Relaxed structures: YTiF6

In YTiF6, every Ti atom was replaced by Al, Cr or Mn. Each began in the structure of YTiF6, and the atoms and the lattice relaxed within its symmetry.

YTiF6 (Fm-3m), spin-polarized, relaxed in LDA (VASP):
{"group": "Fm-3m", "cell": {"a": 8.159}, "sites": [["F", "24e", 0, 0, 0.2625], ["Ti", "4b", 0, 0, 0.5], ["Y", "4a", 0, 0, 0]]}

YTiF6 (Fm-3m), spin-polarized, relaxed in r2SCAN+rVV10 (our DFT code):
{"group": "Fm-3m", "cell": {"a": 8.261}, "sites": [["F", "24e", 0, 0, 0.2625], ["Ti", "4b", 0, 0, 0.5], ["Y", "4a", 0, 0, 0]]}

YAlF6 (Fm-3m), relaxed in r2SCAN+rVV10 (our DFT code):
{"group": "Fm-3m", "cell": {"a": 7.933}, "sites": [["Al", "4b", 0, 0, 0.5], ["F", "24e", 0, 0, 0.2729], ["Y", "4a", 0, 0, 0]]}

YCrF6 (Fm-3m), spin-polarized, relaxed in PBEsol (our DFT code):
{"group": "Fm-3m", "cell": {"a": 8.114}, "sites": [["Cr", "4b", 0, 0, 0.5], ["F", "24e", 0, 0, 0.266], ["Y", "4a", 0, 0, 0]]}

YCrF6 (Fm-3m), spin-polarized, relaxed in LDA (VASP):
{"group": "Fm-3m", "cell": {"a": 8.03}, "sites": [["Cr", "4b", 0, 0, 0.5], ["F", "24e", 0, 0, 0.2659], ["Y", "4a", 0, 0, 0]]}

YCrF6 (Fm-3m), spin-polarized, relaxed in r2SCAN+rVV10 (our DFT code):
{"group": "Fm-3m", "cell": {"a": 8.129}, "sites": [["Cr", "4b", 0, 0, 0.5], ["F", "24e", 0, 0, 0.2662], ["Y", "4a", 0, 0, 0]]}

YMnF6 (Fm-3m), spin-polarized, unstable to distortion according to a learned potential, relaxed in PBEsol (our DFT code):
{"group": "Fm-3m", "cell": {"a": 8.158}, "sites": [["F", "24e", 0, 0, 0.2646], ["Mn", "4b", 0, 0, 0.5], ["Y", "4a", 0, 0, 0]]}

YMnF6 (Fm-3m), spin-polarized, unstable to distortion according to a learned potential, relaxed in LDA (VASP):
{"group": "Fm-3m", "cell": {"a": 8.064}, "sites": [["F", "24e", 0, 0, 0.2648], ["Mn", "4b", 0, 0, 0.5], ["Y", "4a", 0, 0, 0]]}

YMnF6 (Fm-3m), spin-polarized, unstable to distortion according to a learned potential, relaxed in r2SCAN+rVV10 (our DFT code):
{"group": "Fm-3m", "cell": {"a": 8.168}, "sites": [["F", "24e", 0, 0, 0.2649], ["Mn", "4b", 0, 0, 0.5], ["Y", "4a", 0, 0, 0]]}

YCrF6 (Fm-3m), held on the lattice of YTiF6, spin-polarized, relaxed in r2SCAN (our DFT code):
{"group": "Fm-3m", "cell": {"a": 8.278}, "sites": [["Cr", "4b", 0, 0, 0.5], ["F", "24e", 0, 0, 0.2667], ["Y", "4a", 0, 0, 0]]}

YCrF6 (Fm-3m), held on the lattice of YTiF6, spin-polarized, relaxed in PBEsol (our DFT code):
{"group": "Fm-3m", "cell": {"a": 8.246}, "sites": [["Cr", "4b", 0, 0, 0.5], ["F", "24e", 0, 0, 0.2664], ["Y", "4a", 0, 0, 0]]}

YCrF6 (Fm-3m), held on the lattice of YTiF6, spin-polarized, relaxed in LDA (VASP):
{"group": "Fm-3m", "cell": {"a": 8.159}, "sites": [["Cr", "4b", 0, 0, 0.5], ["F", "24e", 0, 0, 0.2664], ["Y", "4a", 0, 0, 0]]}

YCrF6 (Fm-3m), held on the lattice of YTiF6, spin-polarized, relaxed in r2SCAN+rVV10 (our DFT code):
{"group": "Fm-3m", "cell": {"a": 8.261}, "sites": [["Cr", "4b", 0, 0, 0.5], ["F", "24e", 0, 0, 0.2666], ["Y", "4a", 0, 0, 0]]}
